Computed properties of MnCu4ZnGa2 (P4/mmm)

The starting structure is a calculated one from the Open Quantum Materials Database.

Structure relaxed by PBEsol in our DFT code. Also run on that structure: the hybrid HISS (our DFT code). Relaxed separately: the machine-learned potential MACE-MPA-0.

Computing times, on virtual CPUs of a shared AMD EPYC server
Method | k-points | One run
PBEsol (our DFT code) | 10×10×6 | 83 s on 1 CPU
r2SCAN (VASP) | 10×10×6 | not given
HISS (our DFT code) | 10×10×6 | 58 s on 16 CPUs
MACE-MPA-0 | n/a | under 1 s on 1 CPU
PBEsol+DMFT (w2dynamics) | 10×10×6 | not given
One run is the wall time to compute the 8-atom cell from scratch, at fixed geometry with those k-points, plus any analysis of its bands, orbitals and charges, which differs between methods. DMFT's k-points and times are for primitive cells, which can have fewer atoms, and one run covers its bands and all the iterations of its loop.

The formation energy's elemental references include antiferromagnetic fcc Mn. HISS tends to make a metal's bands too wide and its moments too large, so a GGA is often nearer to measurement. HISS is a doubly range-separated hybrid on PBE, with exact exchange only at middle range. The density of states is a broadened average over interpolated bands, and can be 20% or more from the value at the Fermi level itself. Bulk MnCu4ZnGa2 was computed with parallel spins. At its relaxed geometry under PBEsol, the lower of two antiparallel starts ends about 95 meV per magnetic atom higher, and no other order was tried. The k-mesh alone can make changes of about 3% in the density of states, so its trend here is hardly resolved.

data_MnCu4ZnGa2
_symmetry_space_group_name_H-M 'P4/mmm'
_symmetry_Int_Tables_number 123
_cell_length_a 3.795
_cell_length_b 3.795
_cell_length_c 6.954
_cell_angle_alpha 90
_cell_angle_beta 90
_cell_angle_gamma 90
loop_
_atom_site_label
_atom_site_fract_x
_atom_site_fract_y
_atom_site_fract_z
Mn1 0 0 0
Cu1 0 0.5 0.2527
Zn1 0.5 0.5 0.5
Ga1 0 0 0.5
Ga2 0.5 0.5 0

Property | Method and value
Formation energy (eV/atom) | PBEsol gives −0.059, MACE-MPA-0 gives −0.066
Spin moment per atom (μB) | PBEsol gives 0.40, HISS gives 0.52
Volume per atom (Å³) | PBEsol gives 12.52, MACE-MPA-0 gives 13.31
Bulk modulus (GPa) | MACE-MPA-0 gives 107
Density of states within 0.4 eV of E_F (states/eV per atom) | PBEsol gives 0.37, HISS gives 0.20

It has no band gap in PBEsol. It has none in HISS either. The hybrid HSE06 in our DFT code has no result, as it relaxes the crystal to another structure. Dynamical mean-field theory (PBEsol+DMFT in w2dynamics; U = 6 eV and J = 0.76 eV on Mn d) describes the paramagnet at 600 K. Such results depend on U and J. The paramagnet is a bad metal, in which d electrons of Mn scatter too strongly to form quasiparticles, so it has no mass enhancement. It has unscreened d moments of up to 3.2 μB.

At 0 K, MACE-MPA-0 finds no imaginary vibration in a supercell of 32 atoms.